Relaxed structures: WMoN2

A uniaxial stress strained WMoN2 along [001]. Positive strain is tensile. Indices refer to the conventional cell of the ordered crystal (Pmm2). On the hexagonal axes of the simpler crystal in which Mo and W aren't told apart, [001] is of the type <10-10>. The atoms and the rest of the lattice relaxed, so that the only stress is the imposed one.

WMoN2 (Pmm2), -0.5% uniaxial strain along [001], relaxed in PBE (VASP):
{"group": "Pmm2", "cell": {"a": 2.874, "b": 2.885, "c": 4.955}, "sites": [["Mo", "1d", 0.5, 0.5, 0.4943], ["N", "1a", 0, 0, 0.3295], ["N", "1c", 0.5, 0, 0.8377], ["W", "1b", 0, 0.5, 0.0051]]}

WMoN2 (Pmm2), -1% uniaxial strain along [001], relaxed in PBE (VASP):
{"group": "Pmm2", "cell": {"a": 2.877, "b": 2.888, "c": 4.93}, "sites": [["Mo", "1d", 0.5, 0.5, 0.4945], ["N", "1a", 0, 0, 0.3297], ["N", "1c", 0.5, 0, 0.8377], ["W", "1b", 0, 0.5, 0.0048]]}

WMoN2 (Pmm2), -1.5% uniaxial strain along [001], relaxed in PBE (VASP):
{"group": "Pmm2", "cell": {"a": 2.88, "b": 2.892, "c": 4.905}, "sites": [["Mo", "1d", 0.5, 0.5, 0.4945], ["N", "1a", 0, 0, 0.3299], ["N", "1c", 0.5, 0, 0.8377], ["W", "1b", 0, 0.5, 0.0045]]}

WMoN2 (Pmm2), -1.5% uniaxial strain along [001], other dimensions held, relaxed in PBE (VASP):
{"group": "Pmm2", "cell": {"a": 2.872, "b": 2.881, "c": 4.905}, "sites": [["Mo", "1d", 0.5, 0.5, 0.4947], ["N", "1a", 0, 0, 0.33], ["N", "1c", 0.5, 0, 0.8375], ["W", "1b", 0, 0.5, 0.0045]]}
